Relaxed structures: BaSrAu10

In BaSrAu10, every Au atom was replaced by Ga, Cd or Hg. Each began in the structure of BaSrAu10, and the atoms and the lattice relaxed within its symmetry.

BaSrHg10 (P6/mmm), held on the lattice of BaSrAu10, relaxed in PBEsol (Quantum ESPRESSO):
{"group": "P6/mmm", "cell": {"a": 5.634, "c": 9.173}, "sites": [["Ba", "1b", 0, 0, 0.5], ["Hg", "2c", "1/3", "2/3", 0], ["Hg", "2d", "1/3", "2/3", 0.5], ["Hg", "6i", 0, 0.5, 0.2489], ["Sr", "1a", 0, 0, 0]]}
